Relaxed structures: MoReSe4

A uniaxial stress strained a sheet of MoReSe4 along a shortest lattice vector. Positive strain is tensile. The atoms and the rest of the lattice relaxed, so that the only stress is the imposed one.

A sheet of MoReSe4, relaxed in r2SCAN (VASP):
6
Lattice="0 -5.7979 0 3.2621 0 0 0 0 16.5559" pbc="T T F"
Se 0 -3.861 6.523
Se 1.631 -0.978 6.715
Re 0 -5.629 8.276
Mo 1.631 -3.054 8.276
Se 1.631 -0.978 9.838
Se 0 -3.861 10.029

A sheet of MoReSe4, relaxed in WC (Quantum ESPRESSO):
6
Lattice="0 -5.6976 0 3.1968 0 0 0 0 16.5559" pbc="T T F"
Se 0 -3.79 6.484
Se 1.598 -0.969 6.696
Re 0 -5.515 8.276
Mo 1.598 -3.01 8.276
Se 1.598 -0.969 9.856
Se 0 -3.79 10.069

A sheet of MoReSe4, -0.5% uniaxial strain along a shortest lattice vector, relaxed in r2SCAN (VASP):
6
Lattice="0 -5.8031 0 3.245 0 0 0 0 16.5559" pbc="T T F"
Se 0 -3.864 6.517
Se 1.622 -0.981 6.713
Re 0 -5.628 8.276
Mo 1.622 -3.059 8.276
Se 1.622 -0.981 9.839
Se 0 -3.864 10.036

A sheet of MoReSe4, -0.5% uniaxial strain along a shortest lattice vector, relaxed in PBEsol (GPAW):
6
Lattice="0 -5.686 0 3.1696 0 0 0 0 16.5559" pbc="T T F"
Se 0 -3.783 6.48
Se 1.585 -0.968 6.695
Re 0 -5.5 8.276
Mo 1.585 -3.004 8.276
Se 1.585 -0.968 9.857
Se 0 -3.783 10.073

A sheet of MoReSe4, -0.5% uniaxial strain along a shortest lattice vector, relaxed in WC (SIESTA):
6
Lattice="0 -5.7479 0 3.1998 0 0 0 0 16.5559" pbc="T T F"
Se 0 -3.822 6.442
Se 1.6 -0.983 6.683
Re 0 -5.54 8.276
Mo 1.6 -3.052 8.276
Se 1.6 -0.983 9.87
Se 0 -3.822 10.111

A sheet of MoReSe4, +0.5% uniaxial strain along a shortest lattice vector, relaxed in r2SCAN (VASP):
6
Lattice="0 -5.7923 0 3.2776 0 0 0 0 16.5559" pbc="T T F"
Se 0 -3.857 6.529
Se 1.639 -0.976 6.715
Re 0 -5.629 8.276
Mo 1.639 -3.049 8.276
Se 1.639 -0.976 9.837
Se 0 -3.857 10.023

A sheet of MoReSe4, +0.5% uniaxial strain along a shortest lattice vector, relaxed in PBEsol (GPAW):
6
Lattice="0 -5.6722 0 3.2014 0 0 0 0 16.5559" pbc="T T F"
Se 0 -3.773 6.489
Se 1.601 -0.963 6.697
Re 0 -5.495 8.276
Mo 1.601 -2.995 8.276
Se 1.601 -0.963 9.856
Se 0 -3.773 10.064

A sheet of MoReSe4, +0.5% uniaxial strain along a shortest lattice vector, relaxed in WC (SIESTA):
6
Lattice="0 -5.7342 0 3.2319 0 0 0 0 16.5559" pbc="T T F"
Se 0 -3.812 6.453
Se 1.616 -0.978 6.682
Re 0 -5.539 8.276
Mo 1.616 -3.041 8.276
Se 1.616 -0.978 9.871
Se 0 -3.812 10.1

A sheet of MoReSe4, +1% uniaxial strain along a shortest lattice vector, relaxed in r2SCAN (VASP):
6
Lattice="0 -5.7884 0 3.2939 0 0 0 0 16.5559" pbc="T T F"
Se 0 -3.854 6.537
Se 1.647 -0.973 6.717
Re 0 -5.632 8.276
Mo 1.647 -3.044 8.276
Se 1.647 -0.973 9.836
Se 0 -3.854 10.016

A sheet of MoReSe4, +1% uniaxial strain along a shortest lattice vector, relaxed in PBEsol (GPAW):
6
Lattice="0 -5.6653 0 3.2174 0 0 0 0 16.5559" pbc="T T F"
Se 0 -3.768 6.493
Se 1.609 -0.96 6.698
Re 0 -5.493 8.276
Mo 1.609 -2.991 8.276
Se 1.609 -0.96 9.855
Se 0 -3.768 10.059

A sheet of MoReSe4, +1% uniaxial strain along a shortest lattice vector, relaxed in WC (Quantum ESPRESSO):
6
Lattice="0 -5.6838 0 3.2288 0 0 0 0 16.5559" pbc="T T F"
Se 0 -3.78 6.493
Se 1.614 -0.964 6.698
Re 0 -5.511 8.276
Mo 1.614 -3.001 8.276
Se 1.614 -0.964 9.855
Se 0 -3.78 10.059

A sheet of MoReSe4, +1% uniaxial strain along a shortest lattice vector, other dimensions held, relaxed in r2SCAN (VASP):
6
Lattice="0 -5.798 0 3.2939 0 0 0 0 16.5559" pbc="T T F"
Se 0 -3.861 6.538
Se 1.647 -0.975 6.718
Re 0 -5.641 8.276
Mo 1.647 -3.048 8.276
Se 1.647 -0.975 9.835
Se 0 -3.861 10.014

A sheet of MoReSe4, +1% uniaxial strain along a shortest lattice vector, other dimensions held, relaxed in PBEsol (GPAW):
6
Lattice="0 -5.6792 0 3.2174 0 0 0 0 16.5559" pbc="T T F"
Se 0 -3.777 6.495
Se 1.609 -0.963 6.701
Re 0 -5.505 8.276
Mo 1.609 -2.999 8.276
Se 1.609 -0.963 9.852
Se 0 -3.777 10.058

A sheet of MoReSe4, +1% uniaxial strain along a shortest lattice vector, other dimensions held, relaxed in WC (SIESTA):
6
Lattice="0 -5.7413 0 3.248 0 0 0 0 16.5559" pbc="T T F"
Se 0 -3.816 6.461
Se 1.624 -0.978 6.685
Re 0 -5.551 8.276
Mo 1.624 -3.043 8.276
Se 1.624 -0.978 9.868
Se 0 -3.816 10.092
